Magnetic moments of BaHoVO4 (Aem2)

The starting structure is that of SrLaVO4 (Aem2), with La replaced by Ho, and Sr replaced by Ba.

Method
VASP relaxed the atoms and the lattice in PBE+U, with PBE PAW potentials (O, V_pv, Ba_sv_GW, Ho_3), a 520 eV cutoff, Gaussian smearing of 0.05 eV, U = 3.25 eV on V d and 4×5×5 k-points along the computed cell's own vectors. r2SCAN was run once at that geometry, with no U, from the same starting spins. The spins are collinear and spin–orbit coupling is left out, so no moment has an orbital part. An atom's moment is the part within a sphere round it, so the atoms' moments needn't add up to the cell's. In a test, such moments on V to Ni lay typically 0.2 to 0.4 μB from measured ordered moments. In a test, a search of spin orders like the one below ended with antiparallel spins for three in four known antiferromagnets, and with parallel ones for seven in eight ferromagnets.

Computing times, on virtual CPUs of a shared server
Method | k-points | Work | Runs | Total CPU time
PBE+U (VASP) | 4×5×5 | 1 cell of 14 atoms, relaxed | 7 | 6.2 h
r2SCAN (VASP) | 4×5×5 | 1 cell of 14 atoms, fixed geometry | 1 | 33 min
A total includes any relaxation, mostly from another method's geometry, and further runs for band edges, spin states, other properties or references, whose cells and meshes can differ.

A machine-learned potential finds that the relaxed structure, once disturbed, distorts and gains about 13 meV per atom or more. The 4f electrons of Ho are frozen in the core, as in Ho³⁺, so no computed moment includes theirs. By Hund's rules the free ion has 10 μB, from spin and orbit together, and a crystal's field can lower that. The PBE+U formation energy is against the pure elements, each relaxed by the same method but with no U on V. It includes the fitted corrections of Wang et al. (2021) that the Materials Project uses: −0.687 eV for each O and −1.700 eV for each V. In a test on known compounds, such values lay typically 0.05 eV per atom from measured enthalpies, and over 0.18 in one case of ten. It doesn't show whether the crystal is stable against other compounds.

Structure
The crystal is orthorhombic (Aem2). Its 14-atom cell in fractional coordinates:
a, b, c = 5.69, 6.885, 6.885 Å; α, β, γ = 47.42°, 90°, 90°
O 0.3368 0.8394 0.3394
O 0.6632 0.3394 0.8394
O 0.7776 0.6887 0.1887
O 0.2224 0.1887 0.6887
O 0.5 0.7546 0.7546
O 0 0.2118 0.2118
O 0.5 0.2546 0.2546
O 0 0.7118 0.7118
V 0.7493 0.4941 0.9941
V 0.2507 0.9941 0.4941
Ba 0.2439 0.6501 0.1501
Ba 0.7561 0.1501 0.6501
Ho 0.7212 0.8614 0.3614
Ho 0.2788 0.3614 0.8614

Spin moments in μB, without the 4f electrons of Ho, in the same order of atoms:
PBE+U: 0.00 0.00 0.00 0.00 −0.01 −0.01 −0.01 −0.01 1.86 1.86 0.00 0.00 0.01 0.01
r2SCAN: 0.01 0.01 0.00 0.00 −0.01 −0.01 −0.01 −0.01 1.82 1.82 0.00 0.00 0.01 0.01

Results
Net spin moment of the 14-atom cell, without the 4f electrons of Ho: PBE+U gives 4.00 μB, r2SCAN gives 4.00 μB
Formation energy: PBE+U gives −3.152 eV/atom
Volume: PBE+U gives 14.19 Å³ per atom

In PBE+U the state given has parallel spins, and a gap at the computed k-points. Its spins started with sizes of 3 μB on V. The crystal was first relaxed from a start with parallel spins, and two other patterns of signs were then tried at that geometry. The first state is the one given. The nearest other had antiparallel spins that cancel, and lay within 1 meV per atom of V of it, above or below. So small a difference leaves the true order open. The relaxation kept the symmetry of the atoms and their starting spins. Any distortions of under 0.02 Å were then averaged out.